Relaxed structures: Pb2SbCl

In Pb2SbCl, every Cl atom was replaced by Br or I. Each began in the structure of Pb2SbCl, and the atoms and the lattice relaxed within its symmetry.

Pb2SbCl (P4/mmm), unstable to distortion according to a learned potential, relaxed in PBE (Quantum ESPRESSO):
{"group": "P4/mmm", "cell": {"a": 4.559, "c": 6.255}, "sites": [["Cl", "1b", 0, 0, 0.5], ["Pb", "1a", 0, 0, 0], ["Pb", "1d", 0.5, 0.5, 0.5], ["Sb", "1c", 0.5, 0.5, 0]]}

Pb2SbBr (P4/mmm), held on the lattice of Pb2SbCl, relaxed in PBE (Quantum ESPRESSO):
{"group": "P4/mmm", "cell": {"a": 4.558, "c": 6.257}, "sites": [["Br", "1b", 0, 0, 0.5], ["Pb", "1a", 0, 0, 0], ["Pb", "1d", 0.5, 0.5, 0.5], ["Sb", "1c", 0.5, 0.5, 0]]}
